Computed properties of Sc6Ni2RuIr3 (C2/m)

Sc6Ni2RuIr3 was derived from Sc2RuIr (P4/mmm) by replacing 66.7% of the Ru by Ni in an ordered pattern.

Method
We optimised the atoms and lattice with plane-wave r2SCAN, keeping the symmetry. For comparison we relaxed it with the hybrid HSE06 and PBEsol.

Computing times, on virtual CPUs of a shared AMD EPYC server
Method | k-points | One run
r2SCAN | 9×9×7 | 3.8 min on 2 CPUs
PBEsol | 9×9×7 | 2 min on 2 CPUs
r2SCAN+rVV10 | 9×9×7 | 2.3 min on 2 CPUs
HSE06 | 9×9×7 | 2.5 min on 16 CPUs
One run is the wall time to compute the 12-atom cell from scratch, at fixed geometry with those k-points, plus any analysis of its bands, orbitals and charges, which differs between methods.

The properties listed below are for a state with no moment on Ni. HSE06 tends to make a metal's bands too wide and its moments too large, so a GGA is often nearer to measurement. The density of states is a broadened average over interpolated bands, and can be 20% or more from the value at the Fermi level itself.

Structure
data_Sc6Ni2RuIr3
_symmetry_space_group_name_H-M 'C2/m'
_symmetry_Int_Tables_number 12
_cell_length_a 8.996
_cell_length_b 6.428
_cell_length_c 7.113
_cell_angle_alpha 90
_cell_angle_beta 108.6
_cell_angle_gamma 90
loop_
_atom_site_label
_atom_site_fract_x
_atom_site_fract_y
_atom_site_fract_z
Sc1 0.0829 0.2497 0.3329
Sc2 0.25 0.25 0
Ni1 0.3312 0 0.3344
Ru1 0 0 0
Ir1 0.1672 0 0.6653
Ir2 0 0.5 0

Stability
At 0 K, r2SCAN finds no imaginary vibration at the zone centre. Its r2SCAN energy of mixing from Sc2RuIr and Sc2NiIr in the P4/mmm structure is −14 meV/atom.

Properties
Formation energy (eV/atom): r2SCAN gives −0.866, HSE06 gives −0.945, PBEsol gives −0.786
Volume per atom (Å³): r2SCAN gives 16.25, HSE06 gives 16.22, PBEsol gives 15.88
Bulk modulus (GPa): PBEsol gives 157
Density of states within 0.4 eV of E_F (states/eV per atom): r2SCAN gives 0.41, HSE06 gives 0.32, PBEsol gives 0.44
Shear modulus (GPa): PBEsol gives 64
Debye temperature from elasticity (K): PBEsol gives 347

It has no band gap in r2SCAN. It has none in HSE06 either.